Tetragonal Ir2PtAl3 from first principles

This crystal was derived from Co2PtAl3 (P4/mmm) by replacing Co by Ir.

How was it computed?
The geometry is from r2SCAN (VASP, 500 eV cutoff) under symmetry constraints. Values from the hybrid HSE06 (VASP), PBEsol (GPAW) and the machine-learned potential SevenNet-l3i5 follow a separate relaxation.

Computing times, on virtual CPUs of a shared Intel Xeon server
Method | k-points | One run
r2SCAN (VASP) | 12×12×4 | not given
r2SCAN (GPAW) | 12×12×4 | 2.8 min on 4 CPUs
PBEsol (GPAW) | 12×12×4 | 2 min on 2 CPUs
TPSS (VASP) | 12×12×4 | not given
mBEEF (VASP) | 12×12×4 | not given
HSE12 (VASP) | 10×10×4 | not given
HSE06 (VASP) | 10×10×4 | not given
SevenNet-l3i5 | n/a | under 1 s on 1 CPU
One run is the wall time to compute the 6-atom cell from scratch, at fixed geometry with those k-points, plus any analysis of its bands, orbitals and charges, which differs between methods. HSE12 (VASP) takes its exact exchange from every second k-point along each axis. HSE06 (VASP) takes its exact exchange from every second k-point along each axis.

HSE06 tends to make a metal's bands too wide and its moments too large, so a GGA is often nearer to measurement. The density of states is a broadened average over interpolated bands, and can be 20% or more from the value at the Fermi level itself.

Where are the atoms?
{"space_group": "P4/mmm (No. 123)", "abc_angstrom": [2.909, 2.909, 9.788], "angles": [90, 90, 90], "sites": [["Al", "1d", 0.5, 0.5, 0.5], ["Al", "2h", 0.5, 0.5, 0.1768], ["Ir", "2g", 0, 0, 0.3376], ["Pt", "1a", 0, 0, 0]]}

What is known of its stability?
At 0 K, PBEsol finds no imaginary vibration at the zone centre.

What does the calculation predict?
Formation energy (eV/atom): r2SCAN gives −1.037, HSE06 gives −1.154, PBEsol gives −0.912, SevenNet-l3i5 gives −0.967
Volume per atom (Å³): r2SCAN gives 13.81, HSE06 gives 13.75, PBEsol gives 13.79, SevenNet-l3i5 gives 14.22
Bulk modulus (GPa): r2SCAN gives 233, PBEsol gives 227, SevenNet-l3i5 gives 221
Density of states at E_F (states/eV per atom): r2SCAN gives 0.20, HSE06 gives 0.15, PBEsol gives 0.20
Shear modulus (GPa): r2SCAN gives 100, PBEsol gives 96, SevenNet-l3i5 gives 48
Debye temperature from elasticity (K): r2SCAN gives 381, PBEsol gives 374, SevenNet-l3i5 gives 269
Highest phonon at Γ (cm⁻¹): PBEsol gives 410, SevenNet-l3i5 gives 399

It has no band gap in r2SCAN, and the states at the Fermi level are mainly Ir d and Pt d. It has none in HSE12 or HSE06 either.